Relaxed structures: LaY2Cu2Al7

One point defect at a time was put into LaY2Cu2Al7: La-on-Al antisite (6-fold site); La-on-Cu antisite; La-on-Y antisite. The perfect cell has 36 atoms. Its lattice was held, and the atoms relaxed.

LaY2Cu2Al7 (C2/m), relaxed in r2SCAN:
{"group": "C2/m", "cell": {"a": 9.58, "b": 5.531, "c": 9.116, "beta": 110.51}, "sites": [["Al", "2d", 0, 0.5, 0.5], ["Al", "4i", 0.0825, 0.5, 0.2381], ["Al", "8j", 0.1722, 0.2455, 0.762], ["Cu", "4i", 0.1644, 0.5, 0.9937], ["La", "2a", 0, 0, 0], ["Y", "4i", 0.1422, 0, 0.4263]]}

LaY2Cu2Al7 (C2/m), relaxed in PBEsol:
{"group": "C2/m", "cell": {"a": 9.528, "b": 5.501, "c": 9.05, "beta": 110.54}, "sites": [["Al", "2d", 0, 0.5, 0.5], ["Al", "4i", 0.0825, 0.5, 0.238], ["Al", "8j", 0.1723, 0.2453, 0.7621], ["Cu", "4i", 0.1645, 0.5, 0.9938], ["La", "2a", 0, 0, 0], ["Y", "4i", 0.142, 0, 0.4259]]}

A neutral La-on-Al antisite (6-fold site) in LaY2Cu2Al7 (C2/m), 36-atom cell, relaxed in r2SCAN:
{"group": "C2/m", "cell": {"a": 9.58, "b": 16.592, "c": 9.116, "beta": 110.51}, "sites": [["Al", "4h", 0, 0.3331, 0.5], ["Al", "4i", 0.0834, 0, 0.2203], ["Al", "8j", 0.0802, 0.3319, 0.2376], ["Al", "8j", 0.1696, 0.4172, 0.7622], ["Al", "8j", 0.1733, 0.25, 0.763], ["Al", "8j", 0.1823, 0.0887, 0.7793], ["Cu", "4i", 0.1739, 0, 0.9992], ["Cu", "8j", 0.1616, 0.3313, 0.9932], ["La", "2b", 0, 0.5, 0], ["La", "2c", 0, 0, 0.5], ["La", "4g", 0, 0.166, 0], ["Y", "4i", 0.1333, 0.5, 0.4224], ["Y", "8j", 0.1447, 0.1694, 0.4238]]}

A neutral La-on-Al antisite (6-fold site) in LaY2Cu2Al7 (C2/m), 36-atom cell, relaxed in PBEsol:
{"group": "C2/m", "cell": {"a": 9.528, "b": 16.503, "c": 9.05, "beta": 110.54}, "sites": [["Al", "4h", 0, 0.3331, 0.5], ["Al", "4i", 0.0821, 0, 0.2198], ["Al", "8j", 0.0807, 0.332, 0.2378], ["Al", "8j", 0.1698, 0.4173, 0.7622], ["Al", "8j", 0.1733, 0.2498, 0.763], ["Al", "8j", 0.1818, 0.0884, 0.779], ["Cu", "4i", 0.1746, 0, 0.9994], ["Cu", "8j", 0.1613, 0.3311, 0.993], ["La", "2b", 0, 0.5, 0], ["La", "2c", 0, 0, 0.5], ["La", "4g", 0, 0.1661, 0], ["Y", "4i", 0.1341, 0.5, 0.4228], ["Y", "8j", 0.1445, 0.1692, 0.4239]]}

A neutral La-on-Cu antisite in LaY2Cu2Al7 (C2/m), 36-atom cell, relaxed in r2SCAN:
36
Lattice="0 3.1932 -8.5381 0 -9.5796 0 -8.2961 4.7898 0" pbc="T T T"
La -0.054 -6.355 -8.521
Cu -0.002 -3.187 -8.493
La -2.711 -1.565 -8.521
Cu -2.763 1.603 -8.493
La -5.531 3.123 -8.527
Al -1.381 -4.015 -6.529
Al -0.019 -1.587 -6.511
Al -6.903 0.817 -6.509
Al -4.159 0.817 -6.509
Al -1.384 0.775 -6.529
Al -2.746 3.202 -6.511
Al -3.996 -4.058 -6.254
Al -5.531 -1.421 -6.279
Al -7.065 5.522 -6.254
Y 0 -6.384 -4.9
Y -2.766 -1.594 -4.9
Y -5.531 3.198 -4.935
Al -0.061 -3.224 -4.313
Al -2.705 1.566 -4.313
Al -5.531 -3.115 -4.248
Y -2.762 -4.797 -3.605
Y -5.531 0.02 -3.61
Y -0.003 -0.007 -3.605
Al -7.021 2.332 -2.266
Al -4.041 2.332 -2.266
Al -5.531 -4.672 -2.233
Al -1.321 -7.196 -2.031
Al -0.037 -4.84 -2.035
Al -1.444 -2.407 -2.031
Al -6.938 -2.346 -2.01
Al -4.123 -2.346 -2.01
Al -2.728 -0.05 -2.035
Cu -8.263 1.607 -0.066
Cu -2.799 1.607 -0.066
Cu -5.531 -3.246 -0.036
La -5.531 3.166 -0.005

A neutral La-on-Cu antisite in LaY2Cu2Al7 (C2/m), 36-atom cell, relaxed in PBEsol:
36
Lattice="0 3.1759 -8.4745 0 -9.5277 0 -8.2513 4.7639 0" pbc="T T T"
La -0.053 -6.322 -8.458
La -2.697 -1.558 -8.458
La -5.501 3.108 -8.465
La -5.501 6.322 -8.47
Cu -0.003 -3.167 -8.432
Cu -2.748 1.596 -8.432
Al -1.377 -3.995 -6.488
Al -0.019 -1.576 -6.466
Al -6.864 0.813 -6.466
Al -4.138 0.813 -6.466
Al -1.373 0.769 -6.488
Al -2.732 3.188 -6.466
Al -3.979 -4.034 -6.198
Al -5.501 -1.416 -6.228
Al -7.023 5.494 -6.198
Y -0.001 -6.348 -4.866
Y -2.749 -1.584 -4.866
Y -5.501 3.177 -4.905
Al -0.065 -3.209 -4.283
Al -2.686 1.555 -4.283
Al -5.501 -3.09 -4.206
Y -2.746 -4.771 -3.573
Y -5.501 0.018 -3.578
Y -0.004 -0.007 -3.573
Al -6.966 2.329 -2.256
Al -4.035 2.329 -2.256
Al -5.501 -4.668 -2.221
Al -1.317 -7.157 -2.013
Al -0.035 -4.812 -2.019
Al -1.433 -2.393 -2.013
Al -6.9 -2.335 -1.989
Al -4.101 -2.335 -1.989
Al -2.715 -0.048 -2.019
Cu -8.203 1.604 -0.065
Cu -2.798 1.604 -0.065
Cu -5.501 -3.243 -0.036

A neutral La-on-Y antisite in LaY2Cu2Al7 (C2/m), 36-atom cell, relaxed in r2SCAN:
36
Lattice="0 3.1932 -8.5381 0 -9.5796 0 -8.2961 4.7898 0" pbc="T T T"
Cu -5.531 -3.2 -8.477
La -8.293 -1.598 -8.533
La -2.768 -1.598 -8.533
Cu -8.29 1.603 -8.492
Cu -2.772 1.603 -8.492
La -5.531 3.196 -8.527
Al -4.105 -3.982 -6.519
Al -1.404 -4.006 -6.519
Al -5.531 -1.567 -6.514
Al -0.031 -1.567 -6.522
Al -6.904 0.759 -6.522
Al -4.158 0.759 -6.522
Al -1.361 0.784 -6.519
Al -2.735 3.223 -6.522
Al -6.956 5.598 -6.519
Y -0.001 -6.385 -4.899
Y -2.765 -1.596 -4.899
La -5.531 3.194 -4.895
Al -5.531 -3.16 -4.263
Al -0.03 -3.21 -4.265
Al -2.736 1.58 -4.265
Y -2.766 -4.791 -3.637
Y -5.531 -0.001 -3.634
Y 0.001 -0.001 -3.637
Al -1.351 -7.172 -2.029
Al -5.531 -4.808 -2.005
Al -0.005 -4.823 -2.031
Al -6.939 -2.374 -2.029
Al -4.122 -2.373 -2.029
Al -1.414 -2.382 -2.029
Al -2.761 -0.033 -2.031
Al -6.899 2.404 -2.006
Al -4.163 2.404 -2.006
Cu -5.531 -3.182 -0.056
Cu -0.005 -3.201 -0.057
Cu -2.761 1.588 -0.057

A neutral La-on-Y antisite in LaY2Cu2Al7 (C2/m), 36-atom cell, relaxed in PBEsol:
36
Lattice="0 3.1759 -8.4745 0 -9.5277 0 -8.2513 4.7639 0" pbc="T T T"
La -8.249 -1.589 -8.469
La -2.753 -1.589 -8.469
La -5.501 3.178 -8.462
Cu -5.501 -3.184 -8.416
Cu -8.245 1.594 -8.429
Cu -2.757 1.594 -8.429
Al -4.083 -3.962 -6.471
Al -1.398 -3.985 -6.472
Al -5.501 -1.558 -6.467
Al -0.028 -1.557 -6.472
Al -6.864 0.756 -6.473
Al -4.138 0.756 -6.473
Al -1.353 0.779 -6.472
Al -2.722 3.207 -6.472
Al -6.918 5.566 -6.471
Y -0.001 -6.351 -4.866
Y -2.75 -1.587 -4.866
La -5.501 3.177 -4.861
Al -0.026 -3.191 -4.234
Al -5.501 -3.147 -4.232
Al -2.724 1.573 -4.234
Y -2.75 -4.764 -3.607
Y -5.501 -0.002 -3.604
Y -0.001 0 -3.607
Al -1.344 -7.133 -2.012
Al -5.501 -4.784 -1.992
Al -0.004 -4.798 -2.015
Al -6.902 -2.361 -2.012
Al -4.099 -2.361 -2.012
Al -1.407 -2.369 -2.012
Al -2.746 -0.034 -2.015
Al -6.859 2.392 -1.993
Al -4.142 2.392 -1.993
Cu -5.501 -3.165 -0.054
Cu -0.003 -3.184 -0.056
Cu -2.747 1.58 -0.056
